Relaxed structures: Ba5Ta4O15

In Ba5Ta4O15, one O atom in 15 (site 3 of 3) was replaced by H, As or Br. All runs used one cell of 24 atoms, in which the atoms and the lattice relaxed.

H substituting for O (site 3 of 3) in Ba5Ta4O15 (P-3m1), 1 in 15, spin-polarized, relaxed in r2SCAN (VASP) (doubtful):
24
Lattice="5.8305 -0.0224 0.0305 -2.9346 5.0381 -0.0305 0.0622 -0.0359 11.8435" pbc="T T T"
O 1.47 2.495 0.004
Ba -2.925 5.032 0.008
Ta 2.924 1.656 1.224
O 1.486 0.823 2.272
O 4.38 0.815 2.282
O 2.926 3.318 2.272
Ba -0.009 3.349 2.524
Ta 5.835 -0.025 3.727
O 0.013 1.642 4.575
O -1.507 4.214 4.556
O 1.48 4.183 4.575
Ba 2.887 1.677 5.094
Ba -0.042 3.368 6.674
O 4.413 0.796 7.195
O 1.489 0.753 7.338
O 2.988 3.35 7.338
Ta 5.776 0.009 8.134
Ba 2.947 1.642 9.352
O 0.043 1.627 9.551
H -1.341 4.118 9.591
O 1.508 4.165 9.551
Ta 0.123 3.273 10.695
O -1.405 2.491 11.795
O 0.037 4.987 11.795

H substituting for O (site 3 of 3) in Ba5Ta4O15 (P-3m1), 1 in 15, spin-polarized, relaxed in PBEsol (our DFT code) (doubtful):
24
Lattice="5.7869 -0.0208 0.0276 -2.9114 5.0012 -0.0276 0.0563 -0.0325 11.7458" pbc="T T T"
O 1.444 2.487 0.017
Ba -2.893 4.991 0.021
Ta 2.904 1.644 1.207
O 1.473 0.81 2.262
O 4.359 0.803 2.265
O 2.911 3.3 2.262
Ba -0.009 3.325 2.519
Ta 5.789 -0.022 3.692
O 0.017 1.641 4.55
O 1.463 4.145 4.55
O -1.485 4.178 4.533
Ba 2.86 1.669 5.039
Ba -0.048 3.348 6.608
O 4.372 0.796 7.124
O 1.49 0.75 7.271
O 2.971 3.315 7.271
Ta 5.735 0.009 8.057
Ba 2.922 1.633 9.262
O 0.035 1.622 9.467
H -1.369 4.111 9.515
O 1.488 4.139 9.467
Ta 0.124 3.248 10.611
O -1.4 2.478 11.69
O 0.03 4.954 11.69

H substituting for O (site 3 of 3) in Ba5Ta4O15 (P-3m1), 1 in 15, spin-polarized, relaxed in HSE06 (our DFT code):
24
Lattice="5.82 -0.029 0.0368 -2.9351 5.0258 -0.0368 0.075 -0.0433 11.8521" pbc="T T T"
O 1.474 2.48 0.004
Ba -2.925 5.02 -0.003
Ta 2.918 1.646 1.221
O 1.483 0.819 2.261
O 4.365 0.811 2.284
O 2.917 3.303 2.261
Ba -0.013 3.339 2.523
Ta 5.824 -0.032 3.723
O -1.516 4.206 4.535
O 0.015 1.632 4.559
O 1.479 4.168 4.559
Ba 2.874 1.672 5.114
Ba -0.058 3.364 6.661
O 4.419 0.78 7.219
O 1.491 0.738 7.36
O 2.992 3.336 7.36
Ta 5.771 -0.001 8.157
Ba 2.951 1.628 9.364
O 0.06 1.61 9.566
H -1.325 4.096 9.607
O 1.52 4.139 9.566
Ta 0.136 3.252 10.708
O -1.387 2.473 11.807
O 0.05 4.962 11.807

As substituting for O (site 3 of 3) in Ba5Ta4O15 (P-3m1), 1 in 15, spin-polarized, relaxed in r2SCAN (our DFT code):
24
Lattice="6.018 -0.1403 0.2008 -3.1305 5.1416 -0.2008 0.4051 -0.2339 12.1982" pbc="T T T"
Ba -3.067 5.105 -0.057
O 1.548 2.441 0.034
O -1.442 2.499 0.062
O 0.003 5 0.062
Ta 3.124 1.53 1.404
O 1.53 0.789 2.346
O 2.969 3.282 2.346
O 4.417 0.784 2.556
Ba 0.085 3.285 2.556
Ta -2.93 5.026 3.606
O -1.544 4.226 4.514
O 0.078 1.564 4.6
O 1.572 4.152 4.6
Ba 3.197 1.488 5.338
Ba 0.204 3.216 6.678
O 1.445 0.837 7.343
O 2.885 3.331 7.343
O 4.619 0.668 7.687
Ta 6.116 -0.197 8.424
As -1.17 4.009 9.504
Ba 3.219 1.476 9.646
O 0.351 1.468 9.955
O 1.792 3.963 9.955
Ta 0.55 3.017 11.079

As substituting for O (site 3 of 3) in Ba5Ta4O15 (P-3m1), 1 in 15, spin-polarized, relaxed in PBEsol (our DFT code):
24
Lattice="5.9553 -0.1221 0.1795 -3.0834 5.0964 -0.1795 0.3608 -0.2083 12.1045" pbc="T T T"
O 1.603 2.391 0.017
Ba -3.014 5.056 -0.033
O -1.377 2.465 0.088
O 0.049 4.934 0.088
Ta 3.097 1.528 1.388
O 1.517 0.788 2.331
O 2.948 3.266 2.331
O 4.413 0.768 2.54
Ba 0.07 3.276 2.559
Ta -2.926 5.006 3.598
O -1.529 4.199 4.501
O 0.063 1.584 4.586
O 1.531 4.128 4.586
Ba 3.117 1.516 5.289
Ba 0.158 3.225 6.634
O 1.411 0.862 7.28
O 2.831 3.321 7.28
O 4.516 0.709 7.578
Ta 6.007 -0.152 8.338
Ba 3.13 1.509 9.513
As -1.184 4 9.455
O 0.315 1.465 9.865
O 1.761 3.969 9.865
Ta 0.525 3.013 11.009

As substituting for O (site 3 of 3) in Ba5Ta4O15 (P-3m1), 1 in 15, spin-polarized, relaxed in HSE06 (VASP):
24
Lattice="6.1453 -0.2506 0.3348 -3.2896 5.1967 -0.3348 0.6849 -0.3954 12.2301" pbc="T T T"
Ba -3.254 5.176 -0.237
O 1.402 2.488 0.007
O -1.583 2.554 -0.028
O -0.148 5.04 -0.028
Ta 3.141 1.484 1.444
O 1.469 0.78 2.304
O 2.915 3.284 2.304
Ba 0.134 3.22 2.552
O 4.335 0.794 2.66
Ta -2.948 4.999 3.463
O -1.575 4.207 4.367
O 0.116 1.497 4.568
O 1.617 4.097 4.568
Ba 3.562 1.241 5.498
Ba 0.531 2.991 6.696
O 1.686 0.692 7.438
O 3.099 3.14 7.438
O 4.991 0.416 7.873
Ta 6.468 -0.437 8.661
As -0.99 3.869 9.389
Ba 3.425 1.32 9.658
O 0.566 1.317 9.979
O 1.999 3.798 9.979
Ta 0.722 2.88 11.078

Br substituting for O (site 3 of 3) in Ba5Ta4O15 (P-3m1), 1 in 15, relaxed in r2SCAN (our DFT code):
24
Lattice="6.0204 -0.1266 0.129 -3.1199 5.1505 -0.129 0.2643 -0.1526 12.1188" pbc="T T T"
Ba -3.022 5.094 0.012
O 1.659 2.391 0.066
O -1.359 2.502 0.085
O 0.054 4.949 0.085
Ta 3.13 1.542 1.324
O 1.625 0.754 2.359
O 3.06 3.24 2.359
O 4.574 0.708 2.462
Ba 0.005 3.346 2.567
Ta -3.015 5.09 3.597
O -1.602 4.274 4.54
O 0.1 1.594 4.591
O 1.57 4.141 4.591
Ba 2.965 1.638 5.149
Ba 0.038 3.328 6.54
O 1.258 0.918 7.408
O 2.735 3.476 7.408
O 4.439 0.786 7.538
Ta 5.852 -0.03 8.403
Ba 2.895 1.678 9.387
Br -1.158 4.018 9.42
O 0.268 1.475 9.946
O 1.757 4.054 9.946
Ta 0.48 3.072 11.15

Br substituting for O (site 3 of 3) in Ba5Ta4O15 (P-3m1), 1 in 15, relaxed in PBEsol (our DFT code):
24
Lattice="5.9824 -0.1271 0.1179 -3.1013 5.1174 -0.1179 0.2425 -0.14 12.0265" pbc="T T T"
Ba -3.002 5.06 0.026
O 1.667 2.364 0.058
O -1.337 2.478 0.094
O 0.066 4.909 0.094
Ta 3.115 1.529 1.313
O 1.613 0.741 2.344
O 3.046 3.223 2.344
O 4.565 0.692 2.446
Ba -0.008 3.332 2.57
Ta -3.006 5.062 3.581
O -1.584 4.241 4.526
O 0.112 1.599 4.573
O 1.552 4.094 4.573
Ba 2.899 1.653 5.122
Ba 0.007 3.323 6.494
O 1.242 0.929 7.337
O 2.698 3.451 7.337
O 4.379 0.798 7.448
Ta 5.791 -0.017 8.324
Ba 2.843 1.685 9.279
Br -1.179 4.007 9.361
O 0.244 1.471 9.858
O 1.73 4.043 9.858
Ta 0.462 3.06 11.068

Br substituting for O (site 3 of 3) in Ba5Ta4O15 (P-3m1), 1 in 15, relaxed in HSE06 (our DFT code):
24
Lattice="6.025 -0.1394 0.1139 -3.1332 5.1481 -0.1139 0.2345 -0.1354 12.1314" pbc="T T T"
Ba -3.025 5.085 0.02
O 1.655 2.383 0.074
O -1.362 2.502 0.093
O 0.044 4.937 0.093
Ta 3.135 1.529 1.312
O 1.64 0.74 2.352
O 4.591 0.689 2.439
O 3.071 3.218 2.352
Ba -0.011 3.345 2.577
Ta -3.023 5.085 3.595
O -1.614 4.271 4.543
O 0.122 1.584 4.579
O 1.581 4.112 4.579
Ba 2.922 1.652 5.14
Ba 0.029 3.322 6.527
O 1.193 0.95 7.44
O 2.665 3.5 7.44
O 4.398 0.8 7.565
Ta 5.807 -0.014 8.427
Ba 2.831 1.705 9.37
Br -1.176 4.018 9.417
O 0.242 1.485 9.985
O 1.727 4.057 9.985
Ta 0.445 3.082 11.182
